Relaxed structures: Co5Pd2

Biaxial strain was applied to Co5Pd2 in the (100) plane. Positive strain is tensile. Indices refer to the conventional cell of the ordered crystal (C2/m). On the cubic axes of the simpler crystal in which Co and Pd aren't told apart, (100) is of the type {221}. The atoms and the rest of the lattice relaxed, so that the only stress is the imposed one.

Co5Pd2 (C2/m), -1.5% biaxial strain in the (100) plane, spin-polarized, relaxed in PBEsol (VASP):
{"group": "C2/m", "cell": {"a": 8.525, "b": 2.541, "c": 7.457, "beta": 94.02}, "sites": [["Co", "2b", 0, 0.5, 0], ["Co", "4i", 0.0779, 0, 0.2652], ["Co", "4i", 0.2139, 0, 0.8717], ["Pd", "4i", 0.1387, 0.5, 0.5829]]}

Co5Pd2 (C2/m), +1.5% biaxial strain in the (100) plane, spin-polarized, relaxed in PBEsol (VASP):
{"group": "C2/m", "cell": {"a": 8.331, "b": 2.619, "c": 7.685, "beta": 94.77}, "sites": [["Co", "2b", 0, 0.5, 0], ["Co", "4i", 0.0741, 0, 0.2625], ["Co", "4i", 0.2145, 0, 0.8722], ["Pd", "4i", 0.1408, 0.5, 0.586]]}

Co5Pd2 (C2/m), +3% biaxial strain in the (100) plane, spin-polarized, relaxed in PBEsol (VASP):
{"group": "C2/m", "cell": {"a": 8.241, "b": 2.657, "c": 7.798, "beta": 94.85}, "sites": [["Co", "2b", 0, 0.5, 0], ["Co", "4i", 0.0727, 0, 0.2601], ["Co", "4i", 0.2146, 0, 0.8727], ["Pd", "4i", 0.1416, 0.5, 0.588]]}

Co5Pd2 (C2/m), +3% biaxial strain in the (100) plane, other dimensions held, spin-polarized, relaxed in PBEsol (VASP):
{"group": "C2/m", "cell": {"a": 8.426, "b": 2.657, "c": 7.798, "beta": 94.64}, "sites": [["Co", "2b", 0, 0.5, 0], ["Co", "4i", 0.0736, 0, 0.2611], ["Co", "4i", 0.2148, 0, 0.8726], ["Pd", "4i", 0.1409, 0.5, 0.587]]}
